Relaxed structures: LiMoC2

Films of LiMoC2 with (11-20) faces were cut to different thicknesses. Each has the bulk's composition, and bare surfaces. Indices refer to the conventional cell of the ordered crystal (R-3m). On the cubic axes of the simpler crystal in which Li and Mo aren't told apart, (11-20) is of the type {110}. The in-plane lattice was held at the bulk's, and all atoms relaxed.

LiMoC2 (R-3m), relaxed in PBEsol (GPAW):
{"group": "R-3m", "cell": {"a": 3.063, "c": 15.274}, "sites": [["C", "6c", 0, 0, 0.2601], ["Li", "3b", 0, 0, 0.5], ["Mo", "3a", 0, 0, 0]]}

The (11-20) surface of LiMoC2 (R-3m), 4.6 Å film, relaxed in PBEsol (GPAW):
12
Lattice="5.391 0.0089 0 -1.7484 5.0086 0 0 0 16.0627" pbc="T T F"
C 0.555 1.155 6.394
C 3.088 3.862 6.394
Li 2.695 0.004 6.605
Mo -0.874 2.504 6.676
Mo 0 0 8.031
C 3.655 1.416 8.031
Li 1.821 2.509 8.031
C -0.013 3.601 8.031
Mo -0.874 2.504 9.387
Li 2.695 0.004 9.458
C 0.555 1.155 9.669
C 3.088 3.862 9.669

The (11-20) surface of LiMoC2 (R-3m), 6.1 Å film, relaxed in PBEsol (GPAW):
16
Lattice="5.391 0.0089 0 -1.7484 5.0086 0 0 0 17.594" pbc="T T F"
C 0.595 1.222 6.413
C 3.048 3.795 6.413
Li 2.695 0.004 6.596
Mo -0.874 2.504 6.817
Mo 0 0 7.786
C 3.698 1.341 8.034
C -0.055 3.676 8.034
Li 1.821 2.509 8.087
Li 2.695 0.004 9.507
C 0.819 1.172 9.56
C 2.824 3.846 9.56
Mo -0.874 2.504 9.808
Mo 0 0 10.777
Li 1.821 2.509 10.998
C 3.922 1.291 11.181
C -0.28 3.726 11.181

The (11-20) surface of LiMoC2 (R-3m), 7.7 Å film, relaxed in PBEsol (GPAW):
20
Lattice="5.391 0.0089 0 -1.7484 5.0086 0 0 0 19.1253" pbc="T T F"
C 0.624 1.321 6.2
C 3.019 3.697 6.2
Li 2.695 0.004 6.409
Mo -0.874 2.504 6.665
Mo 0 0 7.386
Li 1.821 2.509 7.738
C 3.746 1.305 7.955
C -0.103 3.712 7.955
Li 2.695 0.004 9.563
C 0.051 0.659 9.563
Mo -0.874 2.504 9.563
C 3.592 4.359 9.563
C 3.746 1.305 11.171
C -0.103 3.712 11.171
Li 1.821 2.509 11.388
Mo 0 0 11.74
Mo -0.874 2.504 12.46
Li 2.695 0.004 12.717
C 0.624 1.321 12.926
C 3.019 3.697 12.926

The (11-20) surface of LiMoC2 (R-3m), 9.2 Å film, relaxed in PBEsol (GPAW):
24
Lattice="5.391 0.0089 0 -1.7484 5.0086 0 0 0 20.6566" pbc="T T F"
C 0.629 1.237 6.431
C 3.014 3.78 6.431
Li 2.695 0.004 6.582
Mo -0.874 2.504 6.782
Mo 0 0 7.786
C 3.717 1.33 8.005
C -0.074 3.687 8.005
Li 1.821 2.509 8.074
Li 2.695 0.004 9.511
C 0.764 1.215 9.551
C 2.879 3.802 9.551
Mo -0.874 2.504 9.764
Mo 0 0 10.893
C 3.753 1.298 11.106
Li 1.821 2.509 11.146
C -0.111 3.72 11.106
Li 2.695 0.004 12.583
C 0.8 1.183 12.651
C 2.843 3.835 12.651
Mo -0.874 2.504 12.871
Mo 0 0 13.874
Li 1.821 2.509 14.075
C 3.888 1.276 14.226
C -0.245 3.742 14.226
